Relaxed structures: CrSiTe3

In CrSiTe3, one Si atom in 6 was replaced by B or Ge. All runs used one cell of 30 atoms, in which the atoms and the lattice relaxed.

CrSiTe3 (R-3), spin-polarized, relaxed in r2SCAN+D3(BJ) (VASP):
{"group": "R-3", "cell": {"a": 6.796, "c": 20.768}, "sites": [["Cr", "6c", 0, 0, 0.3341], ["Si", "6c", 0, 0, 0.0546], ["Te", "18f", 0.0024, 0.3614, 0.9171]]}

B substituting for Si in CrSiTe3 (R-3), 1 in 6, spin-polarized, relaxed in r2SCAN+D3(BJ) (VASP):
30
Lattice="-6.785 0 0 -3.3925 -5.876 0 0 0 19.9984" pbc="T T T"
Si 0 0 0.79
Te -5.82 -5.859 1.56
Te -8.949 -3.782 1.56
Te -5.586 -2.111 1.56
Te -4.338 -3.934 4.901
Te -1.209 -1.789 4.901
Te -4.631 -0.152 4.901
Si -6.785 -3.917 5.486
Cr -3.392 -1.959 6.601
Cr 0 0 6.637
Si -6.785 -3.917 7.752
Te -2.447 -3.9 8.339
Te -5.547 -1.807 8.339
Te -2.184 -0.169 8.339
Te -8.002 -5.705 11.757
Te -4.628 -4.077 11.757
Te -7.725 -1.97 11.757
Si -3.392 -1.959 12.327
Cr -6.785 -3.917 13.486
Cr 0 0 13.468
Si -3.392 -1.959 14.589
Te -5.563 -5.725 15.186
Te -8.961 -4.072 15.186
Te -5.831 -1.955 15.186
Te -4.482 -3.954 18.332
Te -1.12 -1.905 18.332
Te -4.575 -0.017 18.332
B 0 0 18.832
Cr -6.785 -3.917 19.868
Cr -3.392 -1.959 19.909

B substituting for Si in CrSiTe3 (R-3), 1 in 6, spin-polarized, relaxed in rev-vdW-DF2 (VASP):
30
Lattice="-6.8026 0 0 -3.4013 -5.8912 0 0 0 19.6743" pbc="T T T"
Si 0 0 0.819
Te -5.867 -5.872 1.565
Te -8.954 -3.766 1.565
Te -5.587 -2.145 1.565
Te -4.32 -3.949 4.807
Te -1.223 -1.767 4.807
Te -4.661 -0.176 4.807
Si -6.803 -3.927 5.373
Cr -3.401 -1.964 6.488
Cr 0 0 6.538
Si -6.803 -3.927 7.657
Te -2.483 -3.906 8.222
Te -5.542 -1.788 8.222
Te -2.179 -0.198 8.222
Te -8.036 -5.69 11.537
Te -4.659 -4.114 11.537
Te -7.712 -1.978 11.537
Si -3.401 -1.964 12.075
Cr 0 0 13.235
Cr -6.803 -3.927 13.262
Si -3.401 -1.964 14.355
Te -5.562 -5.718 14.944
Te -8.973 -4.106 14.944
Te -5.872 -1.958 14.944
Te -4.498 -3.953 18.031
Te -1.13 -1.919 18.031
Te -4.576 -0.019 18.031
B 0 0 18.527
Cr -6.803 -3.927 19.546
Cr -3.401 -1.964 19.595

Ge substituting for Si in CrSiTe3 (R-3), 1 in 6, spin-polarized, relaxed in r2SCAN+D3(BJ) (VASP):
30
Lattice="-6.8064 0 0 -3.4032 -5.8946 0 0 0 20.7526" pbc="T T T"
Cr -3.403 -1.965 0.017
Si 0 0 1.17
Te -5.851 -5.88 1.728
Te -8.973 -3.782 1.728
Te -5.595 -2.127 1.728
Te -4.356 -3.944 5.2
Te -1.213 -1.801 5.2
Te -4.64 -0.15 5.2
Si -6.806 -3.93 5.786
Cr -3.403 -1.965 6.905
Cr 0 0 6.935
Si -6.806 -3.93 8.055
Te -2.451 -3.915 8.64
Te -5.569 -1.815 8.64
Te -2.19 -0.164 8.64
Te -8.018 -5.73 12.111
Te -4.642 -4.079 12.111
Te -7.76 -1.98 12.111
Si -3.403 -1.965 12.698
Cr -6.806 -3.93 13.848
Cr 0 0 13.813
Si -3.403 -1.965 14.967
Te -5.566 -5.745 15.551
Te -8.999 -4.096 15.551
Te -5.855 -1.948 15.551
Te -4.652 -3.704 19.023
Te -1.273 -2.176 19.023
Te -4.285 -0.014 19.023
Ge 0 0 19.6
Cr -6.806 -3.93 20.738

Ge substituting for Si in CrSiTe3 (R-3), 1 in 6, spin-polarized, relaxed in rev-vdW-DF2 (VASP):
30
Lattice="-6.8272 0 0 -3.4136 -5.9125 0 0 0 20.3868" pbc="T T T"
Cr -3.414 -1.971 0.029
Si 0 0 1.178
Te -5.897 -5.893 1.721
Te -8.982 -3.772 1.721
Te -5.603 -2.16 1.721
Te -4.341 -3.96 5.089
Te -1.227 -1.779 5.089
Te -4.673 -0.173 5.089
Si -6.827 -3.942 5.655
Cr -3.414 -1.971 6.775
Cr 0 0 6.821
Si -6.827 -3.942 7.942
Te -2.487 -3.922 8.507
Te -5.567 -1.797 8.507
Te -2.187 -0.193 8.507
Te -8.052 -5.72 11.876
Te -4.675 -4.114 11.876
Te -7.755 -1.992 11.876
Si -3.414 -1.971 12.443
Cr -6.827 -3.942 13.609
Cr 0 0 13.557
Si -3.414 -1.971 14.731
Te -5.564 -5.739 15.293
Te -9.015 -4.137 15.293
Te -5.902 -1.949 15.293
Te -4.68 -3.682 18.673
Te -1.299 -2.212 18.673
Te -4.262 -0.019 18.673
Ge 0 0 19.217
Cr -6.827 -3.942 20.369
